Relaxed structures: NiRh2S4

In NiRh2S4, every Rh atom was replaced by Sc, Cr or Lu. Each began in the structure of NiRh2S4, and the atoms and the lattice relaxed within its symmetry.

NiRh2S4 (Fd-3m), relaxed in PBEsol (VASP):
{"group": "Fd-3m", "origin": 2, "cell": {"a": 9.58}, "sites": [["Ni", "8a", 0.125, 0.125, 0.125], ["Rh", "16d", 0, 0, 0.5], ["S", "32e", 0.0049, 0.0049, 0.7451]]}

NiRh2S4 (Fd-3m), relaxed in r2SCAN (GPAW):
{"group": "Fd-3m", "origin": 2, "cell": {"a": 9.685}, "sites": [["Ni", "8a", 0.125, 0.125, 0.125], ["Rh", "16d", 0, 0, 0.5], ["S", "32e", 0.0048, 0.0048, 0.7452]]}

NiRh2S4 (Fd-3m), relaxed in MS-PBEl (VASP):
{"group": "Fd-3m", "origin": 2, "cell": {"a": 9.701}, "sites": [["Ni", "8a", 0.125, 0.125, 0.125], ["Rh", "16d", 0, 0, 0.5], ["S", "32e", 0.006, 0.006, 0.744]]}

NiLu2S4 (Fd-3m), spin-polarized, not the ground state, relaxed in r2SCAN (GPAW):
{"group": "Fd-3m", "origin": 2, "cell": {"a": 10.667}, "sites": [["Lu", "16d", 0, 0, 0.5], ["Ni", "8a", 0.125, 0.125, 0.125], ["S", "32e", 0.0001, 0.0001, 0.7499]]}

NiLu2S4 (Fd-3m), spin-polarized, not the ground state, relaxed in MS-PBEl (VASP):
{"group": "Fd-3m", "origin": 2, "cell": {"a": 10.724}, "sites": [["Lu", "16d", 0, 0, 0.5], ["Ni", "8a", 0.125, 0.125, 0.125], ["S", "32e", 0.0006, 0.0006, 0.7494]]}

NiCr2S4 (Fd-3m), held on the lattice of NiRh2S4, spin-polarized, relaxed in PBEsol (VASP) (doubtful):
{"group": "Fd-3m", "origin": 2, "cell": {"a": 9.58}, "sites": [["Cr", "16d", 0, 0, 0.5], ["Ni", "8a", 0.125, 0.125, 0.125], ["S", "32e", 0.005, 0.005, 0.745]]}
